Relaxed structures: CuInPI

The amount of Zn in CuInPI was varied, by putting it in place of one Cu atom in cells of 32 and 16 atoms. In each cell the atoms and the lattice relaxed.

CuInPI (I212121), relaxed in PBE:
{"group": "I2_12_12_1", "cell": {"a": 5.87, "b": 6.112, "c": 12.532}, "sites": [["Cu", "4c", 0, 0.25, 0.3398], ["I", "4b", 0.25, 0.4786, 0.5], ["In", "4c", 0, 0.25, 0.8329], ["P", "4a", 0.205, 0, 0.25]]}

Zn substituting for Cu in CuInPI (I212121), 12.5% Zn, relaxed in PBE:
32
Lattice="6.119 -5.8625 0 -6.1386 -5.883 0 0.0098 5.8728 -12.6366" pbc="T T T"
In -0.007 -4.386 -11.676
In 0.002 1.449 -11.676
Cu -3.049 -1.51 -11.522
Cu 3.044 -1.427 -11.522
I -1.681 -2.961 -9.502
I 4.482 -2.911 -9.458
I -4.486 -0.026 -9.458
I 1.677 0.025 -9.502
Cu -3.072 -4.41 -7.466
Zn 3.057 -4.399 -7.475
In -0.002 -1.468 -7.477
In -0.012 -7.341 -7.267
P -1.539 -5.569 -6.31
P -4.605 -3.25 -6.31
P 1.509 -3.132 -6.249
P -1.514 0.196 -6.249
Cu 0.025 -4.433 -5.167
In -3.098 -1.527 -5.232
In 3.093 -1.409 -5.232
Cu -0.029 1.497 -5.167
I -1.399 -2.937 -3.161
I 1.394 0 -3.161
I -1.413 -8.81 -3.146
I 1.389 -5.872 -3.146
Cu -0.012 -7.341 -1.152
Cu -0.002 -1.468 -1.162
In -3.072 -4.41 -1.019
In 3.057 -4.399 -1.003
P 1.526 -8.515 -0.015
P -1.551 -6.167 -0.015
P 4.598 -6.147 -0.006
P 1.516 -2.652 -0.006

Zn substituting for Cu in CuInPI (I212121), 25% Zn, relaxed in PBE:
16
Lattice="-3.0743 2.9398 6.3838 3.0743 -2.9398 6.3838 6.1725 5.9043 0" pbc="T T T"
I 1.644 -0.008 3.216
I 4.523 2.966 3.216
Zn 3.083 1.479 5.223
In 0.009 4.419 5.219
Cu 3.095 7.371 5.21
In 6.17 4.431 5.444
P 4.639 0.222 6.441
P 1.527 2.736 6.441
P 7.724 2.658 6.378
P 4.615 6.205 6.378
In 3.022 -1.474 7.454
Cu 0.09 1.354 7.468
Cu 6.077 1.605 7.468
In 3.144 4.432 7.454
I 1.348 -0.013 9.566
I 4.819 2.972 9.566
